Relaxed structures: Pb3HfSn2S9

In Pb3HfSn2S9, every Pb atom was replaced by Ge, Sr or Ba. Each began in the structure of Pb3HfSn2S9, and the atoms and the lattice relaxed within its symmetry.

Ge3HfSn2S9 (Cmmm), unstable to distortion according to a learned potential, relaxed in PBEsol (VASP):
{"group": "Cmmm", "cell": {"a": 6.812, "b": 22.779, "c": 4.795}, "sites": [["Ge", "2a", 0, 0, 0], ["Ge", "4i", 0, 0.2768, 0], ["Hf", "2c", 0, 0.5, 0.5], ["S", "2b", 0, 0.5, 0], ["S", "4f", 0.25, 0.25, 0.5], ["S", "4i", 0, 0.1756, 0], ["S", "8q", 0.2213, 0.0697, 0.5], ["Sn", "4j", 0, 0.1553, 0.5]]}

Sr3HfSn2S9 (Cmmm), unstable to distortion according to a learned potential, relaxed in PBEsol (VASP):
{"group": "Cmmm", "cell": {"a": 6.939, "b": 21.52, "c": 4.898}, "sites": [["Hf", "2c", 0, 0.5, 0.5], ["S", "2b", 0, 0.5, 0], ["S", "4f", 0.25, 0.25, 0.5], ["S", "4i", 0, 0.1825, 0], ["S", "8q", 0.2445, 0.0803, 0.5], ["Sn", "4j", 0, 0.1633, 0.5], ["Sr", "2a", 0, 0, 0], ["Sr", "4i", 0, 0.3219, 0]]}

Ba3HfSn2S9 (Cmmm), unstable to distortion according to a learned potential, relaxed in PBEsol (VASP):
{"group": "Cmmm", "cell": {"a": 7.021, "b": 21.35, "c": 4.955}, "sites": [["Ba", "2a", 0, 0, 0], ["Ba", "4i", 0, 0.3295, 0], ["Hf", "2c", 0, 0.5, 0.5], ["S", "2b", 0, 0.5, 0], ["S", "4f", 0.25, 0.25, 0.5], ["S", "4i", 0, 0.1775, 0], ["S", "8q", 0.2491, 0.0813, 0.5], ["Sn", "4j", 0, 0.1641, 0.5]]}

Ba3HfSn2S9 (Cmmm), held on the lattice of Pb3HfSn2S9, relaxed in r2SCAN (VASP):
{"group": "Cmmm", "cell": {"a": 6.97, "b": 22.098, "c": 4.903}, "sites": [["Ba", "2a", 0, 0, 0], ["Ba", "4i", 0, 0.3287, 0], ["Hf", "2c", 0, 0.5, 0.5], ["S", "2b", 0, 0.5, 0], ["S", "4f", 0.25, 0.25, 0.5], ["S", "4i", 0, 0.1803, 0], ["S", "8q", 0.2486, 0.0814, 0.5], ["Sn", "4j", 0, 0.1634, 0.5]]}

Ba3HfSn2S9 (Cmmm), held on the lattice of Pb3HfSn2S9, relaxed in PBEsol (VASP):
{"group": "Cmmm", "cell": {"a": 6.86, "b": 22.23, "c": 4.877}, "sites": [["Ba", "2a", 0, 0, 0], ["Ba", "4i", 0, 0.328, 0], ["Hf", "2c", 0, 0.5, 0.5], ["S", "2b", 0, 0.5, 0], ["S", "4f", 0.25, 0.25, 0.5], ["S", "4i", 0, 0.1836, 0], ["S", "8q", 0.2478, 0.0807, 0.5], ["Sn", "4j", 0, 0.1628, 0.5]]}
